Crystal record: InSbSSe2 (P3m1)

The starting structure is that of In2Se3 (C2/m), with 1/2 of the In replaced by Sb and 1/3 of the Se replaced by S in one ordered arrangement.

How was it computed?
r2SCAN+D3(BJ): meta-GGA DFT (our DFT code), gave the structure
HSE06+D3(BJ): hybrid DFT (VASP), at the r2SCAN+D3(BJ) geometry
rVV10: plane-wave DFT (our DFT code), relaxed for itself

Computing times, on virtual CPUs of a shared AMD EPYC server
Method | k-points | One run
r2SCAN+D3(BJ) (our DFT code) | 8×8×3 | 37 s on 1 CPU
r2SCAN+D3(BJ) (VASP) | 8×8×3 | not given
rVV10 (our DFT code) | 8×8×3 | 26 s on 1 CPU
revTPSS (VASP) | 8×8×3 | not given
HLE17 (VASP) | 8×8×3 | not given
HSEsol (VASP) | 4×4×2 | not given
HSE06+D3(BJ) (VASP) | 4×4×2 | not given
One run is the wall time to compute the 5-atom cell from scratch, at fixed geometry with those k-points, plus any analysis of its bands, orbitals and charges, which differs between methods. Semilocal runs correct the energies, forces and stresses of HSEsol (VASP) and HSE06+D3(BJ) (VASP) for a coarse k-mesh, and a single run's time leaves them out.

Spin-orbit coupling is left out of the properties listed below, though the crystal holds Sb. The formation energy's elemental references include the S8 molecule. The HSE06+D3(BJ) k-mesh is coarse, which can put its gap about 0.1 eV off.

What does the calculation predict?
Property | r2SCAN+D3(BJ) | HSE06+D3(BJ) | rVV10
Band gap (eV) | 0.65 | 0.85 | 0.32
Formation energy (eV/atom) | −0.515 | n/a | −0.416
Volume per atom (Å³) | 25.33 | n/a | 26.49
Bulk modulus (GPa) | n/a | n/a | 38
Harmonic-mean electron mass (m_e) | 0.176 | 0.170 | 0.164
Harmonic-mean hole mass (m_e) | 0.53 | 0.51 | 0.42

In r2SCAN+D3(BJ) the gap is indirect.

What is known of its stability?
At 0 K, rVV10 finds no imaginary vibration at the zone centre.

Where are the atoms?
data_InSbSSe2
_symmetry_space_group_name_H-M 'P3m1'
_symmetry_Int_Tables_number 156
_cell_length_a 3.944
_cell_length_b 3.944
_cell_length_c 9.402
_cell_angle_alpha 90
_cell_angle_beta 90
_cell_angle_gamma 120
loop_
_atom_site_label
_atom_site_fract_x
_atom_site_fract_y
_atom_site_fract_z
S1 0 0 0.99
Se1 0.3333 0.6667 0.3468
Se2 0.6667 0.3333 0.6688
In1 0.3333 0.6667 0.8126
Sb1 0.6667 0.3333 0.1818